Orthorhombic Ir3Cu from first principles

The starting structure is a calculated one from the Alexandria database (agm003163963).

How was it computed?
The geometry is from r2SCAN (our DFT code, 500 eV cutoff) under symmetry constraints. Values from the hybrid HSE06 (our DFT code) follow a separate relaxation.

Computing times, on virtual CPUs of a shared AMD EPYC server
Method | k-points | One run
r2SCAN (our DFT code) | 15×11×8 | 81 s on 1 CPU
rMS-RPBEl (VASP) | 15×11×8 | not given
r2SCAN+SOC (our DFT code) | 15×11×8 | 1.8 min on 6 CPUs
HSE03 (our DFT code) | 12×9×7 | 59 s on 4 CPUs
HSE06 (our DFT code) | 12×9×7 | 48 s on 4 CPUs
One run is the wall time to compute the 4-atom cell from scratch, at fixed geometry with those k-points, plus any analysis of its bands, orbitals and charges, which differs between methods.

The plasma energy is the unscreened one, from the bands' slopes on the Fermi surface, which was sampled on a fine grid of its own, and not on the k-mesh. It is not the plasmon's energy, which is shifted by transitions between bands. Among metals that have been measured, Drude fits to optical data mostly come within 10% of such values for simple and noble metals. They are up to about 40% lower for transition metals and their compounds, and lower still for strongly correlated ones. The mean over directions is a root mean square. Spin-orbit coupling can matter with Ir: in tests on metals with 5d elements, it lowered the plasma energy by 5% typically and 17% at most. The resistivity is only the part that phonons cause in a perfect, ordered crystal, by the Boltzmann equation with harmonic phonons and no thermal expansion. In tests, half of 74 compounds measured 1.1 to 2 times r2SCAN's value, or 1.2 to 2.1 times PBEsol's, in part from their defects. A quarter measured more, carbides often several times as much, and a few about a third less than was computed. Spin-orbit coupling is left out, and can matter with Ir: in tests with Ta, W, Re, Ir and Pt, leaving it out put the resistivity 4 to 36% low. The mean over directions is the inverse of the mean conductivity, and is near a polycrystal's value. HSE06 tends to make a metal's bands too wide and its moments too large, so a GGA is often nearer to measurement.

What does the calculation predict?
Property | r2SCAN | HSE06
Formation energy (eV/atom) | 0.083 | 0.117
Volume per atom (Å³) | 13.63 | 13.50
Resistivity from phonons at 300 K (mean over directions), in μΩ cm | 11.6 | n/a
Drude plasma energy (mean over directions), in eV | 6.32 | n/a

It has no band gap in r2SCAN, and the states at the Fermi level are mainly Ir d. It has none in HSE03 or HSE06 either.

What is known of its stability?
At 0 K, r2SCAN finds no imaginary vibration in a supercell of 160 atoms. In r2SCAN it is unstable against its elements.

Where are the atoms?
data_Ir3Cu
_symmetry_space_group_name_H-M 'Pmmm'
_symmetry_Int_Tables_number 47
_cell_length_a 2.71
_cell_length_b 3.766
_cell_length_c 5.343
_cell_angle_alpha 90
_cell_angle_beta 90
_cell_angle_gamma 90
loop_
_atom_site_label
_atom_site_fract_x
_atom_site_fract_y
_atom_site_fract_z
Cu1 0 0 0.5
Ir1 0 0 0
Ir2 0.5 0.5 0.254